Computed properties of Zr3CuAs (Cmcm)

This crystal was modelled from Zr3CuN (Cmcm) by replacing N by As.

How was it computed?
PBEsol: plane-wave DFT, gave the structure
HSE06: hybrid DFT, relaxed for itself
PET-MAD-S 1.6: machine-learned potential, relaxed for itself

Computing times, on virtual CPUs of a shared AMD EPYC server
Method | k-points | One run
PBEsol | 10×10×4 | 80 s on 1 CPU
r2SCAN | 10×10×4 | 78 s on 1 CPU
HSE06 | 10×10×4 | 43 s on 16 CPUs
HSEsol | 10×10×4 | 48 s on 16 CPUs
PET-MAD-S 1.6 | n/a | under 1 s on 1 CPU
One run is the wall time to compute the 10-atom cell from scratch, at fixed geometry with those k-points, plus any analysis of its bands, orbitals and charges, which differs between methods.

The cell's proportions changed by 24% as it relaxed. A machine-learned potential finds that this structure, once disturbed, distorts and gains at least 51 meV per atom. HSE06 tends to make a metal's bands too wide and its moments too large, so a GGA is often nearer to measurement. The density of states is a broadened average over interpolated bands, and can be 20% or more from the value at the Fermi level itself.

Where are the atoms?
The crystal is orthorhombic (Cmcm). Its primitive cell in extended XYZ format, in Å:
10
Lattice="1.928 -5.2276 0 1.928 5.2276 0 0 0 9.7996" pbc="T T T"
As 0 0 0
As 0 0 4.9
Cu 1.928 2.657 2.45
Cu 1.928 -2.657 7.35
Zr 1.928 -4.449 2.45
Zr 1.928 4.449 7.35
Zr 1.928 -1.62 0.761
Zr 1.928 1.62 9.038
Zr 1.928 1.62 5.661
Zr 1.928 -1.62 4.139

What does the calculation predict?
Formation energy (eV/atom): PBEsol gives −0.452, HSE06 gives −0.496, PET-MAD-S 1.6 gives −0.490
Volume per atom (Å³): PBEsol gives 19.75, HSE06 gives 20.48, PET-MAD-S 1.6 gives 20.46
Bulk modulus (GPa): PBEsol gives 115, PET-MAD-S 1.6 gives 105
Density of states at E_F (states/eV per atom): PBEsol gives 0.85, HSE06 gives 0.65
Shear modulus (GPa): PBEsol gives 37, PET-MAD-S 1.6 gives 35

It has no band gap in PBEsol, and the states at the Fermi level are mainly Zr d. It has none in HSE06 or HSEsol either.

What is known of its stability?
At 0 K, PBEsol finds no imaginary vibration at the zone centre, though PET-MAD-S 1.6 finds it unstable, with imaginary vibration in a supercell of 40 atoms (down to 65i cm⁻¹).